Relaxed structures: TlYGe2N4

In TlYGe2N4, every Y atom was replaced by As or Sb. Each began in the structure of TlYGe2N4, and the atoms and the lattice relaxed within its symmetry.

TlYGe2N4 (I-4), unstable to distortion according to a learned potential, relaxed in PBEsol (GPAW):
{"group": "I-4", "cell": {"a": 5.346, "c": 8.009}, "sites": [["Ge", "2a", 0, 0, 0], ["Ge", "2c", 0, 0.5, 0.25], ["N", "8g", 0.1602, 0.7286, 0.1089], ["Tl", "2d", 0, 0.5, 0.75], ["Y", "2b", 0, 0, 0.5]]}

TlAsGe2N4 (I-4), unstable to distortion according to a learned potential, relaxed in PBEsol (GPAW):
{"group": "I-4", "cell": {"a": 5.166, "c": 8.296}, "sites": [["As", "2b", 0, 0, 0.5], ["Ge", "2a", 0, 0, 0], ["Ge", "2c", 0, 0.5, 0.25], ["N", "8g", 0.1732, 0.7347, 0.1139], ["Tl", "2d", 0, 0.5, 0.75]]}

TlSbGe2N4 (I-4), unstable to distortion according to a learned potential, relaxed in PBEsol (GPAW):
{"group": "I-4", "cell": {"a": 5.315, "c": 8.281}, "sites": [["Ge", "2a", 0, 0, 0], ["Ge", "2c", 0, 0.5, 0.25], ["N", "8g", 0.1547, 0.7348, 0.1141], ["Sb", "2b", 0, 0, 0.5], ["Tl", "2d", 0, 0.5, 0.75]]}

TlSbGe2N4 (I-4), held on the lattice of TlYGe2N4, relaxed in PBEsol (GPAW):
{"group": "I-4", "cell": {"a": 5.346, "c": 8.009}, "sites": [["Ge", "2a", 0, 0, 0], ["Ge", "2c", 0, 0.5, 0.25], ["N", "8g", 0.1565, 0.7352, 0.1137], ["Sb", "2b", 0, 0, 0.5], ["Tl", "2d", 0, 0.5, 0.75]]}
